Relaxed structures: Ir2CoNi

Films of Ir2CoNi with (100) faces were cut to different thicknesses. Each has the bulk's composition, and bare surfaces. The in-plane lattice was held at the bulk's, and all atoms relaxed.

The (100) surface of Ir2CoNi (I-4m2), 3.6 Å film, spin-polarized, relaxed in PBEsol:
8
Lattice="3.6098 0 0 0 7.4625 0 0 0 14.805" pbc="T T F"
Ni 0 1.724 6.45
Co 1.805 3.883 6.491
Ir 0 5.663 6.706
Ir 1.805 7.386 6.662
Ir 1.805 1.932 8.099
Ir 0 3.655 8.143
Co 0 0.151 8.314
Ni 1.805 5.456 8.355

The (100) surface of Ir2CoNi (I-4m2), 3.6 Å film, spin-polarized, relaxed in r2SCAN:
8
Lattice="3.6213 0 0 0 7.49 0 0 0 14.805" pbc="T T F"
Co 1.811 3.868 6.389
Ni 0 1.72 6.452
Ir 0 5.707 6.696
Ir 1.811 7.43 6.684
Ir 1.811 1.962 8.109
Ir 0 3.685 8.12
Co 0 0.123 8.416
Ni 1.811 5.465 8.353

The (100) surface of Ir2CoNi (I-4m2), 5.4 Å film, spin-polarized, relaxed in PBEsol:
12
Lattice="3.6098 0 0 0 7.4625 0 0 0 16.6099" pbc="T T F"
Ni 0 1.813 6.569
Co 1.805 3.79 6.554
Ir 0 5.62 6.562
Ir 1.805 7.442 6.557
Co 0 0.004 8.305
Ir 1.805 1.875 8.305
Ir 0 3.722 8.305
Ni 1.805 5.577 8.305
Ni 0 1.813 10.041
Ir 0 5.62 10.048
Co 1.805 3.79 10.056
Ir 1.805 7.442 10.053

The (100) surface of Ir2CoNi (I-4m2), 5.4 Å film, spin-polarized, relaxed in r2SCAN (doubtful):
12
Lattice="3.6213 0 0 0 7.49 0 0 0 16.6099" pbc="T T F"
Ni 0 1.837 6.538
Co 1.811 3.766 6.457
Ir 0 5.648 6.512
Ir 1.811 7.48 6.524
Ir 1.811 1.868 8.305
Ir 0 3.764 8.305
Ni 1.811 5.611 8.305
Co 0 7.469 8.305
Ni 0 1.837 10.072
Ir 0 5.648 10.098
Ir 1.811 7.48 10.086
Co 1.811 3.766 10.153

The (100) surface of Ir2CoNi (I-4m2), 7.2 Å film, spin-polarized, relaxed in PBEsol:
16
Lattice="3.6098 0 0 0 7.4625 0 0 0 18.4149" pbc="T T F"
Ni 0 1.811 6.536
Co 1.805 3.815 6.531
Ir 0 5.62 6.576
Ir 1.805 7.427 6.564
Ir 1.805 1.868 8.235
Ir 0 3.726 8.254
Ni 1.805 5.587 8.333
Co 0 7.459 8.295
Ni 0 1.856 10.082
Co 1.805 3.727 10.12
Ir 0 5.599 10.179
Ir 1.805 7.457 10.161
Ir 1.805 1.889 11.839
Co 0 0.084 11.884
Ir 0 3.696 11.85
Ni 1.805 5.542 11.879

The (100) surface of Ir2CoNi (I-4m2), 7.2 Å film, spin-polarized, relaxed in r2SCAN (doubtful):
16
Lattice="3.6213 0 0 0 7.49 0 0 0 18.4149" pbc="T T F"
Co 1.811 3.785 6.418
Ni 0 1.792 6.497
Ir 0 5.668 6.524
Ir 1.811 7.45 6.534
Ir 1.811 1.878 8.222
Ir 0 3.755 8.22
Co 0 0.009 8.303
Ni 1.811 5.621 8.318
Ni 0 1.876 10.097
Co 1.811 3.754 10.112
Ir 1.811 0.01 10.195
Ir 0 5.623 10.193
Ir 1.811 1.923 11.891
Ir 0 3.705 11.881
Ni 1.811 5.537 11.917
Co 0 0.04 11.996
